Crystal record: Y2Co8GaAl (Cmmm)

Y2Co8GaAl was modelled from Y2Ni8GaAl (Cmmm; itself made from LaNi4Al by substitution) by replacing Ni by Co.

How was it computed?
Structure relaxed by PBEsol in a DFT program. Also run on that structure: r2SCAN. Relaxed separately: the machine-learned potential PET-OMat-S.

Computing times, on virtual CPUs of a shared Intel Xeon (Granite Rapids) server
Method | k-points | One run
PBEsol | 7×7×4 | 2.3 min on 4 CPUs
r2SCAN | 7×7×4 | 2.5 min on 4 CPUs
PET-OMat-S | n/a | under 1 s on 1 CPU
One run is the wall time to compute the 12-atom cell from scratch, at fixed geometry with those k-points, plus any analysis of its bands, orbitals and charges, which differs between methods.

The density of states is a broadened average over interpolated bands, and can be 20% or more from the value at the Fermi level itself. Bulk Y2Co8GaAl was computed with parallel spins. At its relaxed geometry under PBEsol, the lower of two antiparallel starts ends within 15 meV per magnetic atom, so the true order is left open.

Where are the atoms?
The crystal is orthorhombic, Cmmm (No. 65), with a = 4.819 Å, b = 8.617 Å, c = 7.909 Å. Its sites are Al 2d (0, 0, 1/2); Co 8n (0, 0.187, 0.251), 4f (1/4, 1/4, 1/2), 4e (1/4, 1/4, 0); Ga 2a (0, 0, 0); Y 4l (0, 1/2, 0.247).

What does the calculation predict?
Property | PBEsol | PET-OMat-S | r2SCAN
Formation energy (eV/atom) | −0.244 | −0.251 | n/a
Spin moment per atom (μB) | 0.67 | n/a | 0.99
Volume per atom (Å³) | 13.68 | 14.27 | n/a
Bulk modulus (GPa) | n/a | 120 | n/a
Density of states within 0.4 eV of E_F (states/eV per atom) | 1.34 | n/a | 0.88

It has no band gap in PBEsol, and the states at the Fermi level are mainly Co d.

What is known of its stability?
At 0 K, PET-OMat-S finds no imaginary vibration in a supercell of 48 atoms.